Relaxed structures from a DFT study of Gd on Y's site in YOF (R-3m)

They can include metastable forms and reference structures, such as a clean host or a free molecule. Learned potentials proposed many of the starting structures, and made any amorphous part.

A periodic cell (F22GdO22Y21, charge -2), relaxed in HSE06:
66
Lattice="7.5924 -6.5752 0 -7.5924 -2.1917 6.2998 -1.8981 -7.6711 -6.2998" pbc="T T T"
F 0.014 -8.777 -5.636
Y -1.899 -9.912 -4.574
Y 1.862 -9.829 -4.556
Y 3.896 -13.082 -4.487
O 3.689 -10.889 -4.063
O -1.901 -7.804 -4.089
O -0.002 -10.979 -4.01
O 1.907 -7.661 -4.008
O -0.02 -13.149 -2.298
O -5.698 -9.883 -2.291
O -1.895 -9.902 -2.308
O 1.89 -9.874 -2.295
O 5.694 -9.732 -2.241
O -3.94 -6.622 -2.249
O 0.141 -6.619 -2.247
Y 3.894 -11.014 -1.821
Gd -1.898 -7.554 -1.8
Y -0.103 -4.439 -1.819
Y -3.777 -10.944 -1.725
Y 0.006 -10.947 -1.733
Y -5.741 -7.692 -1.729
Y 1.942 -7.706 -1.745
Y 5.693 -7.629 -1.732
F -5.689 -12.059 -0.694
F -1.898 -12.059 -0.684
F 1.871 -12.044 -0.668
F -7.611 -8.776 -0.69
F -3.803 -8.787 -0.681
F 0.01 -8.779 -0.671
F 3.785 -8.762 -0.667
F 1.919 -5.47 -0.669
F 0.014 -2.183 -0.683
F -1.906 -5.456 -0.588
F -1.893 -14.243 0.599
F -3.799 -10.948 0.669
F -0.009 -10.936 0.685
F -5.68 -7.678 0.674
F -1.901 -7.666 0.711
F 1.89 -7.67 0.693
F 5.673 -7.684 0.678
F -3.789 -4.374 0.691
F -0.003 -4.404 0.683
F 3.788 -4.389 0.677
Y -3.801 -8.784 1.734
Y -0.026 -8.786 1.728
Y 3.803 -8.749 1.738
Y -5.66 -5.458 1.729
Y 1.921 -5.483 1.727
Y -1.901 -12.171 1.815
Y -7.694 -8.698 1.815
Y -1.899 -5.486 1.762
O -7.485 -6.503 2.237
O -1.904 -9.854 2.298
O 1.896 -9.844 2.293
O -3.785 -6.576 2.301
O 0 -6.577 2.291
O 3.779 -6.586 2.295
O -1.913 -3.298 2.301
O 0.009 -8.759 3.997
O -3.791 -8.748 4.007
O -5.683 -5.471 4.003
O -1.899 -5.477 4.013
Y -0.005 -6.569 4.543
Y -3.822 -6.573 4.573
Y -5.705 -3.307 4.561
F -1.892 -7.653 5.615

A periodic cell (F22GdO22Y21, charge +1, net moment 1 μB), relaxed in HSE06:
66
Lattice="7.5924 -6.5752 0 -7.5924 -2.1917 6.2998 -1.8981 -7.6711 -6.2998" pbc="T T T"
F 0 -8.769 -5.614
Y -1.892 -9.876 -4.553
Y 1.898 -9.868 -4.569
Y 3.777 -13.156 -4.534
O 0.006 -10.954 -4.007
O 3.812 -10.966 -4.001
O -1.903 -7.672 -4.005
O 1.897 -7.678 -3.998
O 5.694 -9.694 -2.393
O -0.002 -13.146 -2.305
O -5.702 -9.871 -2.298
O -1.902 -9.89 -2.296
O 1.894 -9.861 -2.305
O -3.835 -6.552 -2.285
O 0.034 -6.557 -2.294
Y -3.809 -10.957 -1.752
Y -0.001 -10.959 -1.754
Y 0.059 -4.378 -1.755
Y 3.736 -10.95 -1.749
Y -5.711 -7.679 -1.741
Gd -1.901 -7.672 -1.722
Y 1.905 -7.672 -1.734
Y 5.695 -7.567 -1.61
F -1.898 -5.355 -0.76
F -5.69 -12.055 -0.689
F -1.903 -12.078 -0.707
F 1.886 -12.041 -0.688
F -7.593 -8.768 -0.697
F -3.825 -8.77 -0.674
F 0.023 -8.769 -0.676
F 3.818 -8.774 -0.685
F 1.904 -5.467 -0.701
F -0.02 -2.197 -0.684
F -1.896 -14.278 0.67
F -3.773 -10.955 0.685
F -0.029 -10.953 0.685
F -5.701 -7.675 0.707
F 1.904 -7.681 0.691
F 5.693 -7.654 0.707
F -3.808 -4.394 0.686
F 0.005 -4.393 0.684
F 3.797 -4.382 0.696
F -1.902 -7.772 0.78
Y -1.899 -12.156 1.609
Y -7.595 -8.784 1.743
Y 3.796 -8.774 1.75
Y -5.697 -5.477 1.734
Y -1.9 -5.474 1.747
Y 1.905 -5.473 1.737
Y -3.852 -8.769 1.758
Y 0.052 -8.773 1.753
O 1.897 -9.863 2.302
O -7.609 -6.586 2.295
O -3.808 -6.579 2.289
O 0.008 -6.585 2.28
O 3.79 -6.585 2.3
O -1.901 -3.29 2.287
O -1.9 -10.03 2.4
O -3.781 -8.752 4.007
O -0.015 -8.756 4.002
O -5.69 -5.472 3.996
O -1.897 -5.479 3.984
Y 0.01 -6.567 4.53
Y -3.792 -6.555 4.553
Y -5.695 -3.283 4.568
F -1.903 -7.636 5.627

A periodic cell (F22GdO22Y21, charge +3, net moment 1 μB), relaxed in HSE06:
66
Lattice="7.5924 -6.5752 0 -7.5924 -2.1917 6.2998 -1.8981 -7.6711 -6.2998" pbc="T T T"
F -0.015 -8.748 -5.559
Y 4.011 -12.985 -4.894
Y 1.876 -9.849 -4.578
Y -1.934 -9.809 -4.549
O 3.832 -10.973 -3.994
O -0.057 -10.942 -4.047
O 1.922 -7.68 -3.988
O -1.943 -7.598 -3.957
O 2.431 -13.965 -3.531
O 3.33 -13.426 -2.72
O 0.047 -13.225 -2.386
O -1.854 -9.892 -2.27
O 1.856 -9.858 -2.326
O -5.746 -9.847 -2.304
O 5.673 -9.8 -2.289
O 0.04 -6.568 -2.265
Y 0.024 -11.022 -1.771
Y 1.942 -7.64 -1.768
Y 5.714 -7.641 -1.76
Y -0.041 -4.358 -1.765
Y -3.788 -10.975 -1.73
Y 3.766 -10.773 -1.744
Gd -1.743 -7.776 -1.645
Y -5.921 -7.831 -1.414
F -2.25 -5.626 -0.97
F 2.029 -12.163 -0.763
F -1.885 -12.075 -0.759
F -5.715 -12.095 -0.662
F 3.733 -8.771 -0.687
F -3.84 -8.636 -0.722
F 1.863 -5.482 -0.684
F -7.684 -8.824 -0.619
F 0.156 -8.682 -0.583
F -0.05 -2.139 -0.632
F -1.824 -14.171 0.611
F 0.03 -10.993 0.617
F -0.148 -4.431 0.599
F -3.783 -10.93 0.659
F -1.894 -7.659 0.712
F 5.541 -7.556 0.747
F -3.779 -4.363 0.69
F -5.763 -7.703 0.785
F 3.803 -4.546 0.752
F 2.282 -7.445 1.041
Y 1.71 -5.357 1.636
Y -1.877 -12 1.722
Y -3.787 -2.361 1.743
Y -7.585 -8.78 1.817
Y -3.772 -8.771 1.762
Y 0.018 -8.772 1.765
Y -5.737 -5.491 1.757
Y -1.963 -5.495 1.753
O -0.047 -6.551 2.245
O 1.891 -9.904 2.286
O -1.861 -9.841 2.284
O -7.634 -6.57 2.309
O -3.843 -6.575 2.294
O -1.88 -3.283 2.316
O -3.775 -8.753 4.004
O 0.019 -8.751 3.988
O -5.751 -5.486 4.014
O -1.939 -5.464 3.974
Y -3.842 -6.561 4.535
Y -0.02 -6.543 4.464
Y -5.735 -3.328 4.574
F -1.852 -7.617 5.508

A periodic cell (F22GdO22Y21, charge +2), relaxed in DD-RSH-CAM:
66
Lattice="7.5924 -6.5752 0 -7.5924 -2.1917 6.2998 -1.8981 -7.6711 -6.2998" pbc="T T T"
F 0.027 -8.751 -5.52
Y 3.955 -13.033 -4.824
Y 1.898 -9.839 -4.565
Y -1.899 -9.832 -4.548
O -0.029 -10.997 -4.043
O 3.854 -10.952 -3.962
O 1.926 -7.631 -3.951
O -1.902 -7.621 -3.948
O 2.866 -13.66 -3.102
O 0.033 -13.198 -2.274
O -1.84 -9.936 -2.282
O -5.71 -9.832 -2.265
O 1.848 -9.81 -2.321
O 5.732 -9.839 -2.226
O 0.031 -6.513 -2.198
Y 0.09 -4.3 -1.758
Y 0.038 -11.02 -1.737
Y -3.78 -10.947 -1.691
Y 3.744 -10.722 -1.734
Gd -1.74 -7.821 -1.661
Y 1.938 -7.607 -1.708
Y 5.756 -7.646 -1.74
Y -5.858 -7.784 -1.429
F -2.973 -6.045 -1.346
F -1.877 -12.051 -0.666
F 1.993 -12.083 -0.716
F -5.687 -12.021 -0.671
F -3.792 -8.693 -0.681
F 3.773 -8.721 -0.68
F 0.079 -2.184 -0.651
F -7.639 -8.809 -0.59
F 0.1 -8.768 -0.619
F 1.938 -5.409 -0.646
F -0.227 -4.51 0.543
F -1.836 -14.196 0.68
F 0.053 -10.969 0.68
F -3.784 -10.924 0.721
F -1.821 -7.564 0.715
F 5.737 -7.647 0.669
F 3.884 -4.353 0.676
F -3.639 -4.349 0.661
F -5.705 -7.674 0.776
F 2.004 -7.593 0.79
Y -5.665 -5.458 1.739
Y 1.854 -5.445 1.731
Y -1.851 -12.018 1.757
Y -7.574 -8.756 1.838
Y -3.757 -8.756 1.794
Y 0.063 -8.75 1.77
Y 3.851 -8.826 1.771
Y -1.901 -5.474 1.851
O 3.858 -6.538 2.23
O 1.959 -9.87 2.289
O -1.846 -9.838 2.305
O -3.788 -6.562 2.322
O -7.561 -6.544 2.315
O 0.022 -6.54 2.332
O -1.872 -3.263 2.359
O 0.056 -8.76 4.005
O -3.753 -8.747 4.032
O -5.66 -5.453 3.995
O -1.892 -5.455 4.042
Y 0.019 -6.553 4.546
Y -3.791 -6.55 4.574
Y -5.669 -3.296 4.581
F -1.832 -7.652 5.547

A periodic cell (F22GdO22Y21), relaxed in DD-RSH-CAM:
66
Lattice="7.5924 -6.5752 0 -7.5924 -2.1917 6.2998 -1.8981 -7.6711 -6.2998" pbc="T T T"
F 0.006 -8.768 -5.613
Y 3.789 -13.146 -4.566
Y -1.899 -9.871 -4.565
Y 1.897 -9.863 -4.558
O 0.003 -10.961 -4.005
O 3.796 -10.954 -4.005
O -1.9 -7.672 -4.037
O 1.9 -7.673 -4.002
O -0.004 -13.153 -2.301
O -5.699 -9.865 -2.301
O -1.9 -9.905 -2.311
O 1.896 -9.863 -2.301
O 5.693 -9.859 -2.299
O -3.833 -6.554 -2.312
O 0.034 -6.552 -2.309
Y -3.803 -10.966 -1.743
Y 0.003 -10.967 -1.744
Y 3.791 -10.949 -1.745
Y -5.705 -7.672 -1.745
Gd -1.9 -7.672 -1.726
Y 1.905 -7.671 -1.743
Y 5.695 -7.67 -1.742
Y 0.004 -4.373 -1.745
F -5.694 -12.055 -0.692
F -1.899 -12.06 -0.688
F 1.892 -12.055 -0.687
F -7.594 -8.765 -0.69
F -3.82 -8.779 -0.684
F 0.021 -8.777 -0.682
F 3.794 -8.764 -0.692
F -1.9 -5.453 -0.679
F 1.902 -5.477 -0.687
F 0 -2.186 -0.69
F -1.901 -14.245 0.69
F -3.796 -10.959 0.691
F -0.004 -10.958 0.691
F -5.696 -7.67 0.694
F -1.901 -7.672 0.721
F 1.898 -7.671 0.693
F 5.687 -7.674 0.687
F -3.804 -4.381 0.693
F 0.002 -4.382 0.691
F 3.794 -4.381 0.688
Y -1.899 -12.053 1.742
Y -7.588 -8.763 1.735
Y -3.8 -8.768 1.75
Y 3.793 -8.767 1.742
Y -5.695 -5.477 1.742
Y -1.901 -5.476 1.748
Y 1.897 -5.479 1.741
Y 0.001 -8.768 1.751
O -1.899 -9.863 2.302
O 1.896 -9.863 2.3
O -7.593 -6.569 2.295
O -3.8 -6.573 2.301
O -0.001 -6.573 2.3
O 3.791 -6.576 2.295
O -1.904 -3.288 2.296
O -3.795 -8.766 4.003
O 0 -8.765 4.004
O -5.693 -5.476 4.002
O -1.901 -5.482 4.003
Y -3.798 -6.575 4.558
Y -0.002 -6.574 4.558
Y -5.695 -3.287 4.558
F -1.899 -7.671 5.608

A periodic cell (F22GdO22Y21, charge -1, net moment 1 μB), relaxed in DD-RSH-CAM:
66
Lattice="7.5924 -6.5752 0 -7.5924 -2.1917 6.2998 -1.8981 -7.6711 -6.2998" pbc="T T T"
F 0.01 -8.774 -5.632
Y -1.902 -9.892 -4.577
Y 1.877 -9.844 -4.565
Y 3.838 -13.114 -4.53
O -1.901 -7.751 -4.074
O -0.002 -10.969 -4.012
O 3.73 -10.915 -4.04
O 1.902 -7.668 -4.013
O -0.015 -13.15 -2.305
O -5.702 -9.873 -2.302
O -1.898 -9.904 -2.316
O 1.893 -9.867 -2.305
O 5.693 -9.783 -2.275
O -3.905 -6.592 -2.285
O 0.103 -6.591 -2.285
Y 3.841 -10.98 -1.79
Gd -1.9 -7.61 -1.767
Y -0.051 -4.405 -1.791
Y -3.792 -10.952 -1.739
Y 0.005 -10.954 -1.742
Y -5.726 -7.682 -1.741
Y 1.927 -7.69 -1.748
Y 5.693 -7.65 -1.742
F -5.693 -12.055 -0.701
F -1.9 -12.058 -0.694
F 1.879 -12.047 -0.682
F -7.606 -8.771 -0.695
F -3.816 -8.785 -0.686
F 0.016 -8.778 -0.679
F 3.788 -8.764 -0.685
F 1.91 -5.473 -0.682
F 0.006 -2.184 -0.692
F -1.904 -5.45 -0.628
F -1.899 -14.24 0.63
F -3.797 -10.954 0.674
F -0.009 -10.947 0.683
F -5.69 -7.673 0.678
F -1.903 -7.668 0.715
F 1.895 -7.67 0.689
F 5.676 -7.68 0.676
F -3.798 -4.377 0.688
F -0.001 -4.393 0.682
F 3.789 -4.383 0.675
Y -3.803 -8.777 1.734
Y -0.013 -8.779 1.733
Y 3.798 -8.757 1.735
Y -5.68 -5.465 1.729
Y 1.909 -5.481 1.729
Y -1.901 -12.109 1.776
Y -7.64 -8.728 1.77
Y -1.902 -5.481 1.751
O -1.904 -9.857 2.294
O 1.895 -9.853 2.291
O -3.794 -6.573 2.297
O -0.002 -6.574 2.289
O 3.784 -6.58 2.288
O -7.529 -6.529 2.259
O -1.909 -3.295 2.294
O -3.792 -8.756 3.999
O 0.001 -8.761 3.995
O -5.691 -5.474 3.999
O -1.901 -5.479 4.004
Y -0.005 -6.571 4.544
Y -3.813 -6.573 4.56
Y -5.703 -3.297 4.553
F -1.898 -7.662 5.607

A periodic cell (F22GdO22Y21, charge -2), relaxed in DD-RSH-CAM:
66
Lattice="7.5924 -6.5752 0 -7.5924 -2.1917 6.2998 -1.8981 -7.6711 -6.2998" pbc="T T T"
F 0.018 -8.786 -5.64
Y -1.898 -9.915 -4.576
Y 1.863 -9.827 -4.562
Y 3.894 -13.086 -4.489
O 3.693 -10.889 -4.06
O -1.898 -7.805 -4.095
O 0.003 -10.98 -4.009
O 1.915 -7.667 -4.004
O -0.02 -13.15 -2.3
O -5.697 -9.882 -2.293
O -1.894 -9.911 -2.312
O 1.885 -9.871 -2.302
O -3.952 -6.615 -2.254
O 0.149 -6.612 -2.252
O 5.692 -9.733 -2.247
Y 3.89 -11.013 -1.817
Gd -1.899 -7.551 -1.797
Y -0.1 -4.436 -1.816
Y -3.777 -10.947 -1.727
Y 0.005 -10.949 -1.732
Y -5.746 -7.695 -1.728
Y 1.944 -7.707 -1.742
Y 5.695 -7.629 -1.73
F -5.688 -12.061 -0.699
F -1.899 -12.062 -0.689
F 1.862 -12.046 -0.665
F -7.612 -8.775 -0.695
F -3.808 -8.79 -0.682
F 0.015 -8.782 -0.668
F 3.783 -8.757 -0.669
F 1.928 -5.471 -0.665
F 0.016 -2.18 -0.684
F -1.907 -5.447 -0.578
F -1.893 -14.241 0.598
F -3.802 -10.944 0.665
F -0.007 -10.931 0.686
F -5.677 -7.675 0.674
F -1.901 -7.663 0.721
F 1.889 -7.671 0.695
F 5.669 -7.693 0.675
F -3.793 -4.375 0.699
F -0.002 -4.402 0.691
F 3.787 -4.388 0.677
Y -3.803 -8.785 1.733
Y -0.023 -8.786 1.73
Y 3.8 -8.751 1.738
Y -5.66 -5.455 1.727
Y 1.92 -5.485 1.727
Y -1.9 -12.164 1.81
Y -7.69 -8.702 1.813
Y -1.902 -5.482 1.767
O -7.487 -6.503 2.241
O -1.905 -9.846 2.302
O 1.894 -9.845 2.296
O -3.786 -6.577 2.303
O -0.004 -6.577 2.292
O 3.773 -6.591 2.297
O -1.913 -3.297 2.301
O 0.006 -8.759 3.997
O -3.789 -8.75 4.005
O -5.68 -5.468 3.999
O -1.898 -5.479 4.013
Y -0.002 -6.57 4.543
Y -3.822 -6.572 4.574
Y -5.702 -3.305 4.562
F -1.891 -7.654 5.61

A periodic cell (F22GdO22Y21, charge +1, net moment 1 μB), relaxed in DD-RSH-CAM:
66
Lattice="7.5924 -6.5752 0 -7.5924 -2.1917 6.2998 -1.8981 -7.6711 -6.2998" pbc="T T T"
F 0 -8.769 -5.614
Y -1.893 -9.876 -4.557
Y 1.898 -9.867 -4.57
Y 3.776 -13.155 -4.536
O 0.006 -10.954 -4.008
O 3.815 -10.965 -3.997
O -1.902 -7.671 -4.011
O 1.899 -7.678 -3.998
O 5.694 -9.689 -2.389
O -0.002 -13.147 -2.306
O -5.703 -9.872 -2.302
O -1.903 -9.898 -2.302
O 1.89 -9.863 -2.306
O 0.045 -6.555 -2.296
O -3.844 -6.55 -2.289
Y -3.81 -10.958 -1.753
Y -0.003 -10.962 -1.755
Y 0.074 -4.382 -1.753
Y 3.72 -10.956 -1.748
Y -5.714 -7.682 -1.742
Gd -1.901 -7.672 -1.718
Y 1.908 -7.674 -1.734
Y 5.695 -7.557 -1.613
F -1.899 -5.34 -0.77
F -5.69 -12.055 -0.691
F -1.903 -12.079 -0.707
F 1.883 -12.042 -0.688
F -7.591 -8.767 -0.697
F -3.829 -8.773 -0.672
F 0.027 -8.772 -0.675
F 3.82 -8.776 -0.689
F 1.907 -5.467 -0.7
F -0.022 -2.198 -0.688
F -1.894 -14.272 0.672
F -3.775 -10.958 0.683
F -0.028 -10.956 0.683
F -5.698 -7.676 0.711
F 1.901 -7.684 0.692
F 5.691 -7.652 0.702
F -3.81 -4.395 0.686
F 0.006 -4.394 0.685
F 3.799 -4.381 0.698
F -1.902 -7.769 0.786
Y -1.899 -12.149 1.602
Y -7.592 -8.783 1.741
Y 3.794 -8.774 1.747
Y -5.698 -5.477 1.734
Y 1.905 -5.474 1.737
Y -3.844 -8.773 1.762
Y 0.044 -8.777 1.756
Y -1.9 -5.472 1.75
O 1.895 -9.863 2.304
O -7.612 -6.584 2.299
O -3.809 -6.578 2.291
O 0.009 -6.584 2.282
O 3.79 -6.586 2.3
O -1.903 -3.289 2.287
O -1.9 -10.045 2.414
O -0.012 -8.75 4.005
O -3.783 -8.747 4.009
O -5.686 -5.472 3.996
O -1.896 -5.478 3.983
Y 0.011 -6.565 4.531
Y -3.79 -6.554 4.553
Y -5.695 -3.282 4.568
F -1.902 -7.636 5.625

A periodic cell (F22GdO22Y21, charge +3, net moment 1 μB), relaxed in DD-RSH-CAM:
66
Lattice="7.5924 -6.5752 0 -7.5924 -2.1917 6.2998 -1.8981 -7.6711 -6.2998" pbc="T T T"
F -0.01 -8.752 -5.558
Y 4.014 -12.986 -4.901
Y -1.932 -9.804 -4.55
Y 1.871 -9.848 -4.576
O 3.832 -10.974 -3.992
O -0.063 -10.946 -4.049
O 1.924 -7.679 -3.994
O -1.938 -7.596 -3.967
O 2.459 -13.957 -3.521
O 3.319 -13.435 -2.717
O 0.043 -13.229 -2.382
O -1.849 -9.896 -2.27
O 1.853 -9.855 -2.328
O -5.749 -9.846 -2.304
O 5.672 -9.792 -2.286
O 0.046 -6.565 -2.275
Y 0.027 -11.033 -1.774
Y 1.942 -7.634 -1.782
Y 5.716 -7.636 -1.76
Y -0.036 -4.356 -1.773
Y -3.789 -10.979 -1.732
Y 3.767 -10.759 -1.741
Gd -1.734 -7.772 -1.646
Y -5.926 -7.829 -1.408
F -2.26 -5.622 -0.992
F 2.028 -12.161 -0.766
F -1.889 -12.075 -0.767
F -5.717 -12.1 -0.66
F 3.72 -8.771 -0.685
F -3.843 -8.635 -0.721
F 1.866 -5.485 -0.677
F -7.677 -8.824 -0.616
F 0.162 -8.665 -0.573
F -0.048 -2.139 -0.629
F -1.832 -14.171 0.605
F 0.025 -10.995 0.613
F -0.147 -4.438 0.594
F -3.781 -10.931 0.657
F -1.898 -7.656 0.71
F 5.538 -7.556 0.748
F -3.771 -4.362 0.69
F -5.767 -7.699 0.779
F 3.805 -4.551 0.758
F 2.302 -7.437 1.081
Y 1.697 -5.359 1.633
Y -1.875 -12.004 1.723
Y -3.788 -2.376 1.743
Y -7.583 -8.774 1.808
Y -3.771 -8.762 1.761
Y 0.012 -8.773 1.774
Y -5.738 -5.495 1.758
Y -1.963 -5.501 1.762
O -0.05 -6.551 2.25
O 1.89 -9.91 2.283
O -1.866 -9.844 2.282
O -7.634 -6.565 2.307
O -3.845 -6.571 2.296
O -1.876 -3.285 2.317
O -3.773 -8.757 4
O 0.018 -8.755 3.989
O -5.748 -5.485 4.017
O -1.94 -5.465 3.978
Y -3.843 -6.569 4.533
Y -0.022 -6.551 4.469
Y -5.739 -3.325 4.572
F -1.85 -7.618 5.514

A periodic cell (F22GdO22Y21, charge +2), relaxed in HSE06:
66
Lattice="7.5924 -6.5752 0 -7.5924 -2.1917 6.2998 -1.8981 -7.6711 -6.2998" pbc="T T T"
F 0.022 -8.749 -5.524
Y 3.955 -13.031 -4.827
Y 1.895 -9.838 -4.56
Y -1.903 -9.83 -4.547
O -0.034 -10.994 -4.045
O 3.851 -10.952 -3.959
O 1.925 -7.633 -3.954
O -1.904 -7.619 -3.943
O 2.872 -13.654 -3.092
O 0.033 -13.196 -2.275
O -1.841 -9.937 -2.281
O -5.707 -9.832 -2.263
O 1.847 -9.815 -2.317
O 5.731 -9.84 -2.224
O 0.032 -6.515 -2.196
Y 0.082 -4.303 -1.758
Y 0.038 -11.019 -1.738
Y -3.781 -10.948 -1.696
Y 3.748 -10.724 -1.732
Gd -1.731 -7.821 -1.662
Y 1.942 -7.611 -1.711
Y 5.754 -7.645 -1.741
Y -5.86 -7.785 -1.422
F -2.949 -6.043 -1.331
F -1.879 -12.051 -0.666
F 2.001 -12.083 -0.715
F -5.691 -12.02 -0.669
F -3.785 -8.688 -0.685
F 3.778 -8.719 -0.674
F -7.649 -8.815 -0.586
F 0.104 -8.771 -0.62
F 1.935 -5.411 -0.645
F 0.075 -2.183 -0.648
F -0.23 -4.51 0.54
F -1.828 -14.192 0.679
F 0.056 -10.972 0.676
F -3.786 -10.925 0.717
F -1.82 -7.569 0.708
F 5.735 -7.647 0.671
F -3.643 -4.35 0.659
F 3.877 -4.351 0.679
F -5.703 -7.674 0.782
F 2.009 -7.593 0.787
Y -5.663 -5.46 1.743
Y 1.852 -5.444 1.732
Y -1.852 -12.017 1.761
Y -7.572 -8.755 1.842
Y -3.756 -8.754 1.793
Y 0.063 -8.75 1.768
Y 3.852 -8.824 1.774
Y -1.904 -5.474 1.839
O 3.859 -6.534 2.236
O 1.959 -9.87 2.285
O -1.846 -9.838 2.3
O -3.786 -6.562 2.318
O -7.564 -6.545 2.313
O 0.019 -6.54 2.327
O -1.868 -3.264 2.356
O 0.053 -8.76 4.004
O -3.751 -8.747 4.032
O -5.661 -5.454 3.998
O -1.892 -5.455 4.039
Y 0.018 -6.555 4.544
Y -3.792 -6.552 4.572
Y -5.674 -3.295 4.574
F -1.836 -7.65 5.543

A periodic cell (F22GdO22Y21, charge +1, net moment 1 μB), relaxed in HSE06:
66
Lattice="7.5924 -6.5752 0 -7.5924 -2.1917 6.2998 -1.8981 -7.6711 -6.2998" pbc="T T T"
F -0.03 -8.752 -5.647
Y 1.806 -9.811 -4.7
Y -1.925 -9.875 -4.568
Y 3.756 -13.187 -4.543
O -0.005 -10.941 -4.01
O -1.911 -7.675 -4.027
O 1.873 -7.669 -4.017
O 3.645 -10.872 -3.903
O 2.058 -9.952 -2.423
O -0.002 -13.158 -2.304
O -5.714 -9.851 -2.285
O -1.899 -9.905 -2.303
O 5.694 -9.885 -2.291
O -3.798 -6.56 -2.29
O 0.032 -6.556 -2.306
Y -3.804 -10.961 -1.751
Y -0.024 -11.017 -1.763
Y 1.936 -7.626 -1.767
Y -5.706 -7.673 -1.729
Gd -1.874 -7.695 -1.737
Y 5.697 -7.674 -1.737
Y 0.022 -4.376 -1.744
Y 3.881 -11.003 -1.606
F 0.149 -8.852 -0.804
F -5.705 -12.053 -0.715
F -1.882 -12.062 -0.692
F 1.886 -12.022 -0.683
F -3.81 -8.781 -0.68
F 3.774 -8.779 -0.683
F -7.644 -8.729 -0.661
F -1.871 -5.477 -0.654
F 1.922 -5.484 -0.704
F -0.014 -2.197 -0.694
F -3.796 -10.979 0.686
F -0.03 -10.948 0.691
F -5.703 -7.659 0.685
F -1.846 -7.712 0.687
F 1.889 -7.655 0.685
F 5.67 -7.668 0.698
F -3.794 -4.396 0.704
F 0.013 -4.385 0.696
F 3.809 -4.374 0.688
F -2.022 -14.176 0.782
Y -3.794 -8.767 1.729
Y 0.012 -8.765 1.749
Y -7.613 -8.741 1.741
Y -5.699 -5.481 1.746
Y 1.892 -5.484 1.736
Y -1.882 -12.003 1.757
Y 3.782 -8.763 1.754
Y -1.887 -5.489 1.764
O -1.898 -9.863 2.307
O 1.895 -9.866 2.287
O -7.6 -6.555 2.289
O -3.789 -6.588 2.284
O 0.002 -6.575 2.308
O 3.79 -6.574 2.308
O -1.916 -3.289 2.298
O -3.789 -8.77 3.989
O -0.004 -8.769 4
O -5.686 -5.482 3.995
O -1.902 -5.484 4.012
Y -3.788 -6.583 4.541
Y -5.711 -3.283 4.538
Y -0.012 -6.579 4.561
F -1.9 -7.685 5.615

A periodic cell (F22GdO22Y21, charge +2), relaxed in DD-RSH-CAM:
66
Lattice="7.5924 -6.5752 0 -7.5924 -2.1917 6.2998 -1.8981 -7.6711 -6.2998" pbc="T T T"
F 0.008 -8.759 -5.529
Y 3.934 -13.051 -4.841
Y 1.893 -9.85 -4.561
Y -1.907 -9.832 -4.551
O -0.03 -10.982 -4.033
O 3.852 -10.975 -3.958
O 1.926 -7.665 -3.972
O -1.918 -7.606 -3.955
O 2.057 -14.16 -3.893
O 3.022 -13.584 -2.961
O 0.006 -13.185 -2.279
O -5.718 -9.871 -2.259
O -1.849 -9.922 -2.276
O 1.864 -9.843 -2.306
O 5.712 -9.812 -2.268
O 0.059 -6.547 -2.251
Y 5.732 -7.648 -1.76
Y 0.017 -4.346 -1.754
Y -3.787 -10.977 -1.718
Y 0.025 -11.007 -1.743
Y 3.77 -10.76 -1.726
Gd -1.761 -7.777 -1.664
Y 1.946 -7.629 -1.736
Y -5.893 -7.804 -1.47
F -2.329 -5.664 -0.99
F 2.099 -12.15 -0.742
F -5.709 -12.068 -0.668
F -1.907 -12.06 -0.689
F 3.775 -8.749 -0.703
F -3.812 -8.606 -0.704
F 1.92 -5.453 -0.654
F 0.031 -2.173 -0.652
F -7.668 -8.829 -0.621
F 0.1 -8.73 -0.622
F 0.075 -10.998 0.627
F -0.149 -4.461 0.591
F -1.863 -14.211 0.652
F -3.799 -10.919 0.677
F -1.849 -7.638 0.737
F 5.684 -7.626 0.672
F 3.845 -4.405 0.696
F -3.743 -4.318 0.722
F -5.75 -7.697 0.755
F 2.095 -7.571 0.856
Y -1.865 -12.028 1.742
Y 1.853 -5.428 1.732
Y -7.574 -8.767 1.81
Y -3.767 -8.764 1.768
Y 0.04 -8.753 1.769
Y 3.831 -8.836 1.79
Y -5.692 -5.47 1.751
Y -1.92 -5.478 1.771
O -1.854 -9.855 2.279
O 1.919 -9.875 2.309
O -7.6 -6.562 2.308
O -3.81 -6.569 2.292
O 0.011 -6.54 2.296
O -1.873 -3.264 2.33
O -3.762 -8.752 4.004
O 0.022 -8.756 3.995
O -5.705 -5.481 3.999
O -1.915 -5.461 3.99
Y -3.816 -6.56 4.545
Y -0.016 -6.555 4.521
Y -5.71 -3.319 4.579
F -1.867 -7.637 5.529
